Relaxed structures: WPdSi

In WPdSi, every Pd atom was replaced by Co or Pt. Each began in the structure of WPdSi, and the atoms and the lattice relaxed within its symmetry.

WCoSi (Pnma), relaxed in PBE (VASP):
{"group": "Pnma", "cell": {"a": 6.06, "b": 3.619, "c": 6.912}, "sites": [["Co", "4c", 0.1478, 0.25, 0.4383], ["Si", "4c", 0.2217, 0.75, 0.6246], ["W", "4c", 0.0252, 0.25, 0.8318]]}

WCoSi (Pnma), held on the lattice of WPdSi, relaxed in PBE (VASP):
{"group": "Pnma", "cell": {"a": 6.517, "b": 3.641, "c": 7.463}, "sites": [["Co", "4c", 0.1547, 0.25, 0.4348], ["Si", "4c", 0.2102, 0.75, 0.6306], ["W", "4c", 0.0251, 0.25, 0.8525]]}
